Computed properties of Ta4Ga2C (Pbam)

The starting structure is a calculated one from the Alexandria database (agm003444198).

The geometry is from r2SCAN (our DFT code, 500 eV cutoff) under symmetry constraints. Single-point runs followed with the hybrid HSE06 (our DFT code). Values from PBEsol (our DFT code) and the machine-learned potential MACE-MPA-0 follow a separate relaxation.

Computing times, on virtual CPUs of a shared AMD EPYC server
Method | k-points | One run
r2SCAN (our DFT code) | 5×3×11 | 88 s on 1 CPU
r2SCAN (VASP) | 5×3×11 | not given
PBEsol (our DFT code) | 5×3×11 | 52 s on 1 CPU
r2SCAN+SOC (our DFT code) | 5×3×11 | 95 s on 2 CPUs
HSE06 (our DFT code) | 5×3×10 | 2.2 min on 8 CPUs
MACE-MPA-0 | n/a | under 1 s on 1 CPU
One run is the wall time to compute the 14-atom cell from scratch, at fixed geometry with those k-points, plus any analysis of its bands, orbitals and charges, which differs between methods.

The formation energy's elemental references include diamond-cubic C. HSE06 tends to make a metal's bands too wide and its moments too large, so a GGA is often nearer to measurement. The density of states is a broadened average over interpolated bands, and can be 20% or more from the value at the Fermi level itself.

Property | Method and value
Formation energy (eV/atom) | r2SCAN gives −0.396, PBEsol gives −0.367, MACE-MPA-0 gives −0.354
Volume per atom (Å³) | r2SCAN gives 15.72, PBEsol gives 15.49, MACE-MPA-0 gives 15.80
Bulk modulus (GPa) | PBEsol gives 201, MACE-MPA-0 gives 172
Density of states within 0.4 eV of E_F (states/eV per atom) | r2SCAN gives 0.44, HSE06 gives 0.33, PBEsol gives 0.50
Shear modulus (GPa) | PBEsol gives 116, MACE-MPA-0 gives 74
Debye temperature from elasticity (K) | PBEsol gives 390, MACE-MPA-0 gives 314
Highest phonon at Γ (cm⁻¹) | PBEsol gives 706, MACE-MPA-0 gives 455

It has no band gap in r2SCAN, and the states at the Fermi level are mainly Ta d. It has none in HSE06 either.

At 0 K, PBEsol finds no imaginary vibration at the zone centre.

data_Ta4Ga2C
_symmetry_space_group_name_H-M 'Pbam'
_symmetry_Int_Tables_number 55
_cell_length_a 7.214
_cell_length_b 9.911
_cell_length_c 3.077
_cell_angle_alpha 90
_cell_angle_beta 90
_cell_angle_gamma 90
loop_
_atom_site_label
_atom_site_fract_x
_atom_site_fract_y
_atom_site_fract_z
C1 0 0 0.5
Ga1 0.0617 0.3717 0
Ta1 0.1798 0.079 0
Ta2 0.3612 0.303 0.5